Crystal record: HfTa2Nb2N5 (R-3m)

HfTa2Nb2N5 was built from ZrTa2Nb2N5 (R-3m; itself made from NbN by substitution) by replacing Zr by Hf.

The geometry is from PBEsol (VASP, 520 eV cutoff) under symmetry constraints. Values from the machine-learned potential PET-OMat-S follow a separate relaxation.

Computing times, on virtual CPUs of a shared server
Method | k-points | One run
PBEsol (VASP) | 12×12×12 | 3.2 min on 12 CPUs
r2SCAN (VASP) | 12×12×12 | 11 min on 8 CPUs
PET-OMat-S | n/a | under 1 s on 1 CPU
One run is the wall time to compute the 10-atom cell from scratch, at fixed geometry with those k-points, plus any analysis of its bands, orbitals and charges, which differs between methods.

A machine-learned potential finds that this structure, once disturbed, distorts and gains at least 59 meV per atom. The density of states is a broadened average over interpolated bands, and can be 20% or more from the value at the Fermi level itself.

The crystal is trigonal (R-3m). Its primitive cell in JSON:
{"lattice_angstrom": [[-3.1148, 0.0, 0.0], [1.5574, -2.6975, 0.0], [1.5574, 0.8992, 12.6697]], "species": ["N", "N", "N", "N", "N", "Hf", "Nb", "Nb", "Ta", "Ta"], "fractional": [[0.402, 0.701, 0.103], [0.2007, 0.1003, 0.301], [0.0, 0.5, 0.5], [0.7993, 0.8997, 0.699], [0.598, 0.299, 0.897], [0.0, 0.0, 0.0], [0.6017, 0.8009, 0.4026], [0.3983, 0.1991, 0.5974], [0.802, 0.401, 0.2029], [0.198, 0.599, 0.7971]]}

Property | Method and value
Formation energy (eV/atom) | PBEsol gives −1.317, PET-OMat-S gives −1.094
Volume per atom (Å³) | PBEsol gives 10.65, PET-OMat-S gives 11.08
Bulk modulus (GPa) | PET-OMat-S gives 282
Density of states at E_F (states/eV per atom) | PBEsol gives 0.40

It has no band gap in PBEsol, and the states at the Fermi level are mainly Nb d and Ta d.

At 0 K, PET-OMat-S finds it unstable, with imaginary vibration in a supercell of 40 atoms (down to 276i cm⁻¹).